Relaxed structures: CdI2

In a sheet of CdI2, every I atom was replaced by F, Cl or Br. Each began in the structure of CdI2, and the atoms and the in-plane lattice relaxed within its symmetry.

A sheet of CdCl2, relaxed in PBE+D3(BJ) (VASP):
3
Lattice="3.8518 0 0 -1.9259 3.3357 0 0 0 16.0318" pbc="T T F"
Cl 1.926 1.112 6.556
Cd 0 2.224 8.016
Cl 0 0 9.476

A sheet of CdBr2, relaxed in PBE+D3(BJ) (VASP):
3
Lattice="3.9997 0 0 -1.9998 3.4638 0 0 0 16.2057" pbc="T T F"
Br 2 1.155 6.513
Cd 0 2.309 8.103
Br 0 0 9.693

A sheet of CdBr2, relaxed in r2SCAN+rVV10 (VASP):
3
Lattice="3.9797 0 0 -1.9898 3.4465 0 0 0 16.2057" pbc="T T F"
Br 1.99 1.149 6.524
Cd 0 2.298 8.103
Br 0 0 9.681
